Relaxed structures: NbWCo4

One point defect at a time was put into NbWCo4: W-on-Nb antisite; W-on-Co antisite. The perfect cell has 24 atoms. Its lattice was held, and the atoms relaxed.

A neutral W-on-Nb antisite in NbWCo4 (F-43m), 24-atom cell, spin-polarized, relaxed in PBEsol (VASP):
{"group": "P-43m", "cell": {"a": 6.586}, "sites": [["Co", "4e", 0.3763, 0.3763, 0.6237], ["Co", "12i", 0.1247, 0.1247, 0.6258], ["Nb", "3c", 0, 0.5, 0.5], ["W", "1a", 0, 0, 0], ["W", "4e", 0.243, 0.243, 0.243]]}

A neutral W-on-Co antisite in NbWCo4 (F-43m), 24-atom cell, spin-polarized, relaxed in PBEsol (VASP):
{"group": "R3m", "cell": {"a": 9.313, "c": 11.407}, "sites": [["Co", "9b", 0.0848, 0.1696, 0.546], ["Co", "9b", 0.169, 0.3379, 0.7083], ["Co", "9b", 0.1705, 0.0853, 0.2087], ["Co", "18c", 0.0003, 0.2494, 0.8735], ["Nb", "3a", 0, 0, 0.0023], ["Nb", "9b", 0.1728, 0.3456, 0.3306], ["W", "3a", 0, 0, 0.3773], ["W", "3a", 0, 0, 0.7563], ["W", "9b", 0.0091, 0.5045, 0.7474]]}
